Monoclinic Pd2Ge2S4TeSe from first principles

Pd2Ge2S4TeSe was derived from PdGeS2Se (C2/m) by replacing 50% of the Se by Te in an ordered pattern.

We optimised the atoms and lattice with plane-wave r2SCAN+rVV10 in VASP, keeping the symmetry. We then ran the hybrid HSE06 (VASP) on the result. For comparison we relaxed it with rev-vdW-DF2 (VASP).

Computing times, on virtual CPUs of a shared Intel Xeon server
Method | k-points | One run
r2SCAN+rVV10 (VASP) | 7×7×3 | not given
rev-vdW-DF2 (VASP) | 7×7×3 | not given
GLLB-SC (GPAW) | 7×7×3 | 4.7 min on 2 CPUs
mBEEF (VASP) | 7×7×3 | not given
DSH (VASP) | 4×4×2 | not given
HSE06 (VASP) | 4×4×2 | not given
One run is the wall time to compute the 10-atom cell from scratch, at fixed geometry with those k-points, plus any analysis of its bands, orbitals and charges, which differs between methods. One run of DSH (VASP) leaves out the run for its permittivity. Semilocal runs correct the energies, forces and stresses of HSE06 (VASP) for a coarse k-mesh, and a single run's time leaves them out.

Spin-orbit coupling is left out of the properties listed below, though the crystal holds Te. The formation energy's elemental references include the S8 molecule. The HSE06 k-mesh is coarse, which can put its gap about 0.05 eV off.

Property | r2SCAN+rVV10 | HSE06 | rev-vdW-DF2
Band gap (eV) | 1.19 | 1.86 | 0.90
Formation energy (eV/atom) | −0.405 | n/a | −0.350
Volume per atom (Å³) | 23.38 | n/a | 23.40
Harmonic-mean electron mass (m_e) | 0.374 | 0.372 | n/a

In r2SCAN+rVV10 the valence edge is mainly S p and Pd d.

{"space_group": "Cm (No. 8)", "abc_angstrom": [14.518, 3.536, 9.54], "angles": [90, 107.28, 90], "sites": [["S", "2a", 0.861, 0, 0.0359], ["S", "2a", 0.1205, 0, 0.9594], ["S", "2a", 0.678, 0, 0.6637], ["S", "2a", 0.3287, 0, 0.3502], ["Ge", "2a", 0.5829, 0, 0.8065], ["Ge", "2a", 0.4106, 0, 0.1856], ["Te", "2a", 0.5979, 0, 0.2898], ["Se", "2a", 0.4121, 0, 0.7003], ["Pd", "2a", 0.8848, 0, 0.5155], ["Pd", "2a", 0.1234, 0, 0.493]]}